MnCo2Ni4Pt (Fmm2)

MnCo2Ni4Pt was modelled from MnCo2Ni5 (Fmm2) by replacing 20% of the Ni by Pt in an ordered pattern.

The geometry is from r2SCAN (VASP, 500 eV cutoff) under symmetry constraints. Values from PBEsol (VASP) and the machine-learned potential MACE-MPA-0 follow a separate relaxation.

Computing times, on virtual CPUs of a shared Intel Xeon server
Method | k-points | One run
r2SCAN (VASP) | 10×10×10 | not given
PBEsol (VASP) | 10×10×10 | not given
MGGAC (VASP) | 10×10×10 | not given
MACE-MPA-0 | n/a | under 1 s on 1 CPU
PBEsol+DMFT (w2dynamics) | 8×8×8 | 13 min on 16 CPUs
One run is the wall time to compute the 8-atom cell from scratch, at fixed geometry with those k-points, plus any analysis of its bands, orbitals and charges, which differs between methods. DMFT's k-points and times are for primitive cells, which can have fewer atoms, and one run covers its bands and all the iterations of its loop.

r2SCAN tends to overstate a metal's moments. The formation energy's elemental references include antiferromagnetic fcc Mn. Bulk MnCo2Ni4Pt was computed with parallel spins. At its relaxed geometry under PBEsol, one antiparallel start ends about 80 meV per magnetic atom higher, and no other order was tried.

The crystal is orthorhombic (Fmm2). Its primitive cell in POSCAR format:
MnCo2Ni4Pt
1.0
0 4.1437 4.4431
2.5388 0 4.4431
2.5388 4.1437 0
Mn Co Pt Ni
1 2 1 4
Direct
0.0004 0.0004 0.9996
0.9184 0.4235 0.5765
0.4235 0.9184 0.0816
0.5015 0.5015 0.4985
0.4125 0.4125 0.0875
0.9125 0.9125 0.5875
0.4986 0.0026 0.5014
0.0026 0.4986 0.9974

Property | r2SCAN | PBEsol | MACE-MPA-0
Formation energy (eV/atom) | −0.130 | −0.040 | −0.062
Spin moment per atom (μB) | 1.34 | 1.22 | n/a
Volume per atom (Å³) | 11.69 | 11.35 | 11.96
Bulk modulus (GPa) | n/a | n/a | 188

It has no band gap in r2SCAN, and the states at the Fermi level are mainly Ni d and Co d. Dynamical mean-field theory (PBEsol+DMFT in w2dynamics; U = 7.3 eV and J = 0.88 eV on Co d; U = 6 eV and J = 0.76 eV on Mn d; U = 8.5 eV and J = 0.93 eV on Ni d) describes the paramagnet at 600 K. Such results depend on U and J. The paramagnet is a metal whose carriers scatter off the localised d electrons of Mn, so no mass enhancement is given. It has unscreened d moments of up to 3.6 μB.

At 0 K, MACE-MPA-0 finds no imaginary vibration in a supercell of 64 atoms. Its r2SCAN energy of mixing from MnCo2Ni5 and MnCo2Pt5 in the Fmm2 structure is −14 meV/atom.